Crystal record: Sc4AsTeSeS (P2/m)

Sc4AsTeSeS was modelled from Sc4SbTeSe2 (P2/m) by replacing 50% of the Se by S in an ordered pattern, then replacing Sb by As.

Method
r2SCAN: meta-GGA DFT (our DFT code), gave the structure
HSE06: hybrid DFT (our DFT code), at the r2SCAN geometry
PBEsol: plane-wave DFT (our DFT code), relaxed for itself
PET-OMAD-S: machine-learned potential, relaxed for itself

Computing times, on virtual CPUs of a shared AMD EPYC server
Method | k-points | One run
r2SCAN (our DFT code) | 6×9×5 | 82 s on 1 CPU
r2SCAN (VASP) | 6×9×5 | not given
PBEsol (our DFT code) | 6×9×5 | 50 s on 1 CPU
HSE06 (our DFT code) | 5×7×4 | 1.6 min on 4 CPUs
PET-OMAD-S | n/a | 1.2 s on 1 CPU
One run is the wall time to compute the 8-atom cell from scratch, at fixed geometry with those k-points, plus any analysis of its bands, orbitals and charges, which differs between methods.

The formation energy's elemental references include the S8 molecule. HSE06 tends to make a metal's bands too wide and its moments too large, so a GGA is often nearer to measurement. The density of states is a broadened average over interpolated bands, and can be 20% or more from the value at the Fermi level itself.

Properties
Formation energy (eV/atom): r2SCAN gives −1.751, PBEsol gives −1.607, PET-OMAD-S gives −1.621
Volume per atom (Å³): r2SCAN gives 20.91, PBEsol gives 20.14, PET-OMAD-S gives 20.16
Bulk modulus (GPa): PET-OMAD-S gives 86
Density of states at E_F (states/eV per atom): r2SCAN gives 0.49, HSE06 gives 0.36, PBEsol gives 0.48

It has no band gap in r2SCAN, and the states at the Fermi level are mainly Sc d. It has none in HSE06 either. With 7×12×7 k-points in place of 6×9×5, r2SCAN gives a density of states at E_F of 0.45 states/eV per atom.

Stability
At 0 K, PET-OMAD-S finds no imaginary vibration in a supercell of 64 atoms.

Structure
The crystal is monoclinic (P2/m). Its primitive cell in extended XYZ format, in Å:
8
Lattice="6.8256 0 0.0314 0 3.8676 0 -2.2274 0 6.3275" pbc="T T T"
Sc -0.168 0 4.58
Sc 4.767 0 1.779
Sc 0.954 1.934 1.623
Sc 3.644 1.934 4.736
S -1.114 1.934 3.164
Se 2.299 0 3.179
As 0 0 0
Te 3.413 1.934 0.016